Orthorhombic MnFeCo3Ni3 from first principles

This crystal was modelled from MnFePd3Ni3 (C2/m; itself made from Ni3Fe by substitution) by replacing Pd by Co, then rearranging the Mn and Fe atoms into a pattern of space group Cmmm.

Structure relaxed by PBEsol in our DFT code. Also run on that structure: the hybrid HSE06 (our DFT code). Relaxed separately: the machine-learned potential SevenNet-l3i5.

Computing times, on virtual CPUs of a shared AMD EPYC server
Method | k-points | One run
PBEsol (our DFT code) | 6×6×4 | 2.6 min on 1 CPU
r2SCAN (GPAW) | 6×6×4 | not given
HSE06 (our DFT code) | 6×6×4 | 3.5 min on 16 CPUs
SevenNet-l3i5 | n/a | under 1 s on 1 CPU
PBEsol+DMFT (w2dynamics) | 8×8×6 | not given
One run is the wall time to compute the 16-atom cell from scratch, at fixed geometry with those k-points, plus any analysis of its bands, orbitals and charges, which differs between methods. DMFT's k-points and times are for primitive cells, which can have fewer atoms, and one run covers its bands and all the iterations of its loop.

The formation energy's elemental references include antiferromagnetic fcc Mn. HSE06 tends to make a metal's bands too wide and its moments too large, so a GGA is often nearer to measurement. The spins were started parallel, and another order may lie lower.

The crystal is orthorhombic (Cmmm). Its primitive cell in POSCAR format:
MnFeCo3Ni3
1.0
-3.4814 0 -3.5009
3.4734 0 -3.5089
0 -6.9413 0
Mn Fe Ni Co
2 2 6 6
Direct
0.5 0.5 0
0 0 0
0 0 0.5
0.5 0.5 0.5
0.7502 0.7498 0.7483
0.2498 0.2502 0.2517
0.7502 0.7498 0.2517
0.2498 0.2502 0.7483
0.5 0 0
0 0.5 0.5
0.7501 0.2501 0.252
0.2499 0.7499 0.748
0 0.5 0
0.5 0 0.5
0.7501 0.2501 0.748
0.2499 0.7499 0.252

Property | Method and value
Formation energy (eV/atom) | PBEsol gives −0.008, SevenNet-l3i5 gives −0.035
Spin moment per atom (μB) | PBEsol gives 1.36, HSE06 gives 1.86
Volume per atom (Å³) | PBEsol gives 10.58, SevenNet-l3i5 gives 10.93
Bulk modulus (GPa) | PBEsol gives 188, SevenNet-l3i5 gives 187

It has no band gap in PBEsol, and the states at the Fermi level are mainly Co d and Ni d. It has none in HSE06 either. VdW-DF2 in the program VASP disagrees on the volume per atom, giving 11.96 Å³. Dynamical mean-field theory (PBEsol+DMFT in w2dynamics; U = 7.3 eV and J = 0.88 eV on Co d; U = 6.6 eV and J = 0.82 eV on Fe d; U = 6 eV and J = 0.76 eV on Mn d; U = 8.5 eV and J = 0.93 eV on Ni d) describes the paramagnet at 600 K. Such results depend on U and J. The paramagnet is a bad metal, in which d electrons of Mn and Fe scatter too strongly to form quasiparticles, so it has no mass enhancement. It has unscreened d moments of up to 2.9 μB.

At 0 K, PBEsol finds no imaginary vibration at the zone centre.